Crystal record: Si7C4Ge3 (R3m)

The starting structure is that of SiC (F-43m), with 3/7 of the C replaced by Ge in one ordered arrangement.

How was it computed?
We optimised the atoms and lattice with plane-wave PBE in Quantum ESPRESSO, keeping the symmetry. For comparison we relaxed it with the machine-learned potential PET-OMat-S.

Computing times, on virtual CPUs of a shared server
Method | k-points | One run
PBE (Quantum ESPRESSO) | 11×11×11 | 2.2 min on 16 CPUs
TPSS (VASP) | 11×11×11 | not given
PET-OMat-S | n/a | under 1 s on 1 CPU
One run is the wall time to compute the 14-atom cell from scratch, at fixed geometry with those k-points, plus any analysis of its bands, orbitals and charges, which differs between methods.

The density of states is a broadened average over interpolated bands, and can be 20% or more from the value at the Fermi level itself. The formation energy's elemental references include diamond-cubic C.

Where are the atoms?
The crystal is trigonal (R3m). Its primitive cell in POSCAR format:
Si7C4Ge3
1.0
1.6522 2.8616 0
-1.6522 2.8616 0
0 -1.9078 20.9748
C Si Ge
4 7 3
Direct
0.0038 0.0038 0.0114
0.573 0.573 0.7189
0.1415 0.1415 0.4244
0.7099 0.7099 0.1298
0.9737 0.9737 0.921
0.248 0.248 0.7441
0.5425 0.5425 0.6275
0.8167 0.8167 0.45
0.1111 0.1111 0.3333
0.3853 0.3853 0.1558
0.6795 0.6795 0.0384
0.2864 0.2864 0.8591
0.855 0.855 0.565
0.4237 0.4237 0.2712

What does the calculation predict?
Method | Formation energy (eV/atom) | Bulk modulus (GPa) | Density of states within 0.4 eV of E_F (states/eV per atom)
PBE | 0.302 | n/a | 0.23
PET-OMat-S | 0.286 | 112 | n/a

The tight-binding model GFN1-xTB disagrees on the density of states within 0.4 eV of E_F, giving 0.11 states/eV per atom.

What is known of its stability?
At 0 K, PET-OMat-S finds no imaginary vibration in a supercell of 56 atoms. In PBE it is unstable against its elements.